Relaxed structures: La2InGa3Al4

A uniaxial stress strained La2InGa3Al4 along [001]. Positive strain is tensile. Indices refer to the conventional cell of the ordered crystal (Amm2). On the tetragonal axes of the simpler crystal in which In and Ga aren't told apart, [001] is of the type <001>. The atoms and the rest of the lattice relaxed, so that the only stress is the imposed one.

La2InGa3Al4 (Amm2), relaxed in r2SCAN:
{"group": "Amm2", "cell": {"a": 6.189, "b": 6.161, "c": 11.176}, "sites": [["Al", "8f", 0.266, 0.2351, 0.2533], ["Ga", "2a", 0, 0, 0.3804], ["Ga", "2b", 0.5, 0, 0.1084], ["Ga", "2b", 0.5, 0, 0.8834], ["In", "2a", 0, 0, 0.62], ["La", "2a", 0, 0, 0.9944], ["La", "2b", 0.5, 0, 0.5003]]}

La2InGa3Al4 (Amm2), relaxed in HSE12s:
{"group": "Amm2", "cell": {"a": 6.189, "b": 6.17, "c": 11.232}, "sites": [["Al", "8f", 0.2643, 0.2367, 0.2531], ["Ga", "2a", 0, 0, 0.3812], ["Ga", "2b", 0.5, 0, 0.1087], ["Ga", "2b", 0.5, 0, 0.8844], ["In", "2a", 0, 0, 0.6191], ["La", "2a", 0, 0, 0.9946], ["La", "2b", 0.5, 0, 0.4996]]}

La2InGa3Al4 (Amm2), -1.6% uniaxial strain along [001], relaxed in r2SCAN:
{"group": "Amm2", "cell": {"a": 6.231, "b": 6.192, "c": 10.997}, "sites": [["Al", "8f", 0.2668, 0.2336, 0.2533], ["Ga", "2a", 0, 0, 0.3796], ["Ga", "2b", 0.5, 0, 0.1081], ["Ga", "2b", 0.5, 0, 0.8815], ["In", "2a", 0, 0, 0.6218], ["La", "2a", 0, 0, 0.9938], ["La", "2b", 0.5, 0, 0.502]]}

La2InGa3Al4 (Amm2), -1.6% uniaxial strain along [001], relaxed in PBEsol:
{"group": "Amm2", "cell": {"a": 6.145, "b": 6.126, "c": 11.008}, "sites": [["Al", "8f", 0.2643, 0.2369, 0.7468], ["Ga", "2a", 0, 0, 0.6192], ["Ga", "2b", 0.5, 0, 0.1157], ["Ga", "2b", 0.5, 0, 0.8917], ["In", "2a", 0, 0, 0.3811], ["La", "2a", 0, 0, 0.0053], ["La", "2b", 0.5, 0, 0.4997]]}

La2InGa3Al4 (Amm2), -1.6% uniaxial strain along [001], relaxed in HSE06:
{"group": "Amm2", "cell": {"a": 6.224, "b": 6.189, "c": 11.048}, "sites": [["Al", "8f", 0.265, 0.2355, 0.7469], ["Ga", "2a", 0, 0, 0.6195], ["Ga", "2b", 0.5, 0, 0.1173], ["Ga", "2b", 0.5, 0, 0.8914], ["In", "2a", 0, 0, 0.3794], ["La", "2a", 0, 0, 0.0058], ["La", "2b", 0.5, 0, 0.499]]}

La2InGa3Al4 (Amm2), -1.6% uniaxial strain along [001], relaxed in HSE12s:
{"group": "Amm2", "cell": {"a": 6.232, "b": 6.198, "c": 11.051}, "sites": [["Al", "8f", 0.265, 0.2353, 0.2531], ["Ga", "2a", 0, 0, 0.3805], ["Ga", "2b", 0.5, 0, 0.1086], ["Ga", "2b", 0.5, 0, 0.8825], ["In", "2a", 0, 0, 0.6208], ["La", "2a", 0, 0, 0.9942], ["La", "2b", 0.5, 0, 0.5011]]}

La2InGa3Al4 (Amm2), -0.8% uniaxial strain along [001], relaxed in r2SCAN:
{"group": "Amm2", "cell": {"a": 6.21, "b": 6.175, "c": 11.086}, "sites": [["Al", "8f", 0.2663, 0.2344, 0.2533], ["Ga", "2a", 0, 0, 0.38], ["Ga", "2b", 0.5, 0, 0.1083], ["Ga", "2b", 0.5, 0, 0.8825], ["In", "2a", 0, 0, 0.6209], ["La", "2a", 0, 0, 0.9942], ["La", "2b", 0.5, 0, 0.5011]]}

La2InGa3Al4 (Amm2), -0.8% uniaxial strain along [001], relaxed in PBEsol:
{"group": "Amm2", "cell": {"a": 6.123, "b": 6.11, "c": 11.097}, "sites": [["Al", "8f", 0.264, 0.2376, 0.7468], ["Ga", "2a", 0, 0, 0.6189], ["Ga", "2b", 0.5, 0, 0.1147], ["Ga", "2b", 0.5, 0, 0.8916], ["In", "2a", 0, 0, 0.3821], ["La", "2a", 0, 0, 0.0051], ["La", "2b", 0.5, 0, 0.5004]]}

La2InGa3Al4 (Amm2), -0.8% uniaxial strain along [001], relaxed in HSE06:
{"group": "Amm2", "cell": {"a": 6.203, "b": 6.175, "c": 11.137}, "sites": [["Al", "8f", 0.2647, 0.2361, 0.2531], ["Ga", "2a", 0, 0, 0.3808], ["Ga", "2b", 0.5, 0, 0.1087], ["Ga", "2b", 0.5, 0, 0.8837], ["In", "2a", 0, 0, 0.6197], ["La", "2a", 0, 0, 0.9944], ["La", "2b", 0.5, 0, 0.5003]]}

La2InGa3Al4 (Amm2), -0.8% uniaxial strain along [001], relaxed in HSE12s:
{"group": "Amm2", "cell": {"a": 6.21, "b": 6.184, "c": 11.141}, "sites": [["Al", "8f", 0.2646, 0.236, 0.2531], ["Ga", "2a", 0, 0, 0.3809], ["Ga", "2b", 0.5, 0, 0.1087], ["Ga", "2b", 0.5, 0, 0.8835], ["In", "2a", 0, 0, 0.6199], ["La", "2a", 0, 0, 0.9944], ["La", "2b", 0.5, 0, 0.5003]]}

La2InGa3Al4 (Amm2), +0.8% uniaxial strain along [001], relaxed in r2SCAN:
{"group": "Amm2", "cell": {"a": 6.165, "b": 6.146, "c": 11.265}, "sites": [["Al", "8f", 0.2656, 0.2357, 0.2532], ["Ga", "2a", 0, 0, 0.3808], ["Ga", "2b", 0.5, 0, 0.1085], ["Ga", "2b", 0.5, 0, 0.8843], ["In", "2a", 0, 0, 0.6192], ["La", "2a", 0, 0, 0.9947], ["La", "2b", 0.5, 0, 0.4994]]}

La2InGa3Al4 (Amm2), +0.8% uniaxial strain along [001], relaxed in PBEsol:
{"group": "Amm2", "cell": {"a": 6.082, "b": 6.076, "c": 11.276}, "sites": [["Al", "8f", 0.2636, 0.2388, 0.2532], ["Ga", "2a", 0, 0, 0.3819], ["Ga", "2b", 0.5, 0, 0.1083], ["Ga", "2b", 0.5, 0, 0.8871], ["In", "2a", 0, 0, 0.6164], ["La", "2a", 0, 0, 0.9953], ["La", "2b", 0.5, 0, 0.4983]]}

La2InGa3Al4 (Amm2), +0.8% uniaxial strain along [001], relaxed in HSE06:
{"group": "Amm2", "cell": {"a": 6.161, "b": 6.145, "c": 11.317}, "sites": [["Al", "8f", 0.2641, 0.2375, 0.2531], ["Ga", "2a", 0, 0, 0.3816], ["Ga", "2b", 0.5, 0, 0.1088], ["Ga", "2b", 0.5, 0, 0.8855], ["In", "2a", 0, 0, 0.6181], ["La", "2a", 0, 0, 0.9949], ["La", "2b", 0.5, 0, 0.4989]]}

La2InGa3Al4 (Amm2), +0.8% uniaxial strain along [001], relaxed in HSE12s:
{"group": "Amm2", "cell": {"a": 6.17, "b": 6.154, "c": 11.321}, "sites": [["Al", "8f", 0.2641, 0.2374, 0.7469], ["Ga", "2a", 0, 0, 0.6184], ["Ga", "2b", 0.5, 0, 0.1147], ["Ga", "2b", 0.5, 0, 0.8912], ["In", "2a", 0, 0, 0.3817], ["La", "2a", 0, 0, 0.0051], ["La", "2b", 0.5, 0, 0.5011]]}

La2InGa3Al4 (Amm2), +1.6% uniaxial strain along [001], relaxed in r2SCAN:
{"group": "Amm2", "cell": {"a": 6.143, "b": 6.13, "c": 11.354}, "sites": [["Al", "8f", 0.2654, 0.2364, 0.2532], ["Ga", "2a", 0, 0, 0.3811], ["Ga", "2b", 0.5, 0, 0.1086], ["Ga", "2b", 0.5, 0, 0.8851], ["In", "2a", 0, 0, 0.6185], ["La", "2a", 0, 0, 0.9951], ["La", "2b", 0.5, 0, 0.4987]]}

La2InGa3Al4 (Amm2), +1.6% uniaxial strain along [001], relaxed in PBEsol:
{"group": "Amm2", "cell": {"a": 6.062, "b": 6.059, "c": 11.366}, "sites": [["Al", "8f", 0.2635, 0.2395, 0.2532], ["Ga", "2a", 0, 0, 0.3822], ["Ga", "2b", 0.5, 0, 0.1083], ["Ga", "2b", 0.5, 0, 0.8878], ["In", "2a", 0, 0, 0.6157], ["La", "2a", 0, 0, 0.9954], ["La", "2b", 0.5, 0, 0.4978]]}

La2InGa3Al4 (Amm2), +1.6% uniaxial strain along [001], relaxed in HSE06:
{"group": "Amm2", "cell": {"a": 6.141, "b": 6.13, "c": 11.407}, "sites": [["Al", "8f", 0.2639, 0.2381, 0.2531], ["Ga", "2a", 0, 0, 0.3819], ["Ga", "2b", 0.5, 0, 0.1088], ["Ga", "2b", 0.5, 0, 0.8863], ["In", "2a", 0, 0, 0.6173], ["La", "2a", 0, 0, 0.9952], ["La", "2b", 0.5, 0, 0.4982]]}

La2InGa3Al4 (Amm2), +1.6% uniaxial strain along [001], relaxed in HSE12s:
{"group": "Amm2", "cell": {"a": 6.15, "b": 6.139, "c": 11.411}, "sites": [["Al", "8f", 0.2638, 0.238, 0.2531], ["Ga", "2a", 0, 0, 0.3819], ["Ga", "2b", 0.5, 0, 0.1088], ["Ga", "2b", 0.5, 0, 0.8862], ["In", "2a", 0, 0, 0.6175], ["La", "2a", 0, 0, 0.9951], ["La", "2b", 0.5, 0, 0.4983]]}

La2InGa3Al4 (Amm2), +1.6% uniaxial strain along [001], other dimensions held, relaxed in r2SCAN:
{"group": "Amm2", "cell": {"a": 6.189, "b": 6.16, "c": 11.354}, "sites": [["Al", "8f", 0.2658, 0.236, 0.7468], ["Ga", "2a", 0, 0, 0.6193], ["Ga", "2b", 0.5, 0, 0.1154], ["Ga", "2b", 0.5, 0, 0.8913], ["In", "2a", 0, 0, 0.381], ["La", "2a", 0, 0, 0.0052], ["La", "2b", 0.5, 0, 0.5008]]}

La2InGa3Al4 (Amm2), +1.6% uniaxial strain along [001], other dimensions held, relaxed in PBEsol:
{"group": "Amm2", "cell": {"a": 6.103, "b": 6.093, "c": 11.366}, "sites": [["Al", "8f", 0.2638, 0.239, 0.2532], ["Ga", "2a", 0, 0, 0.3819], ["Ga", "2b", 0.5, 0, 0.1083], ["Ga", "2b", 0.5, 0, 0.8873], ["In", "2a", 0, 0, 0.6162], ["La", "2a", 0, 0, 0.9953], ["La", "2b", 0.5, 0, 0.4981]]}

La2InGa3Al4 (Amm2), +1.6% uniaxial strain along [001], other dimensions held, relaxed in HSE06:
{"group": "Amm2", "cell": {"a": 6.181, "b": 6.162, "c": 11.407}, "sites": [["Al", "8f", 0.2642, 0.2376, 0.2531], ["Ga", "2a", 0, 0, 0.3816], ["Ga", "2b", 0.5, 0, 0.1089], ["Ga", "2b", 0.5, 0, 0.8858], ["In", "2a", 0, 0, 0.6179], ["La", "2a", 0, 0, 0.995], ["La", "2b", 0.5, 0, 0.4985]]}

La2InGa3Al4 (Amm2), +1.6% uniaxial strain along [001], other dimensions held, relaxed in HSE12s:
{"group": "Amm2", "cell": {"a": 6.19, "b": 6.171, "c": 11.411}, "sites": [["Al", "8f", 0.2641, 0.2375, 0.2531], ["Ga", "2a", 0, 0, 0.3816], ["Ga", "2b", 0.5, 0, 0.1089], ["Ga", "2b", 0.5, 0, 0.8856], ["In", "2a", 0, 0, 0.6181], ["La", "2a", 0, 0, 0.9949], ["La", "2b", 0.5, 0, 0.4986]]}
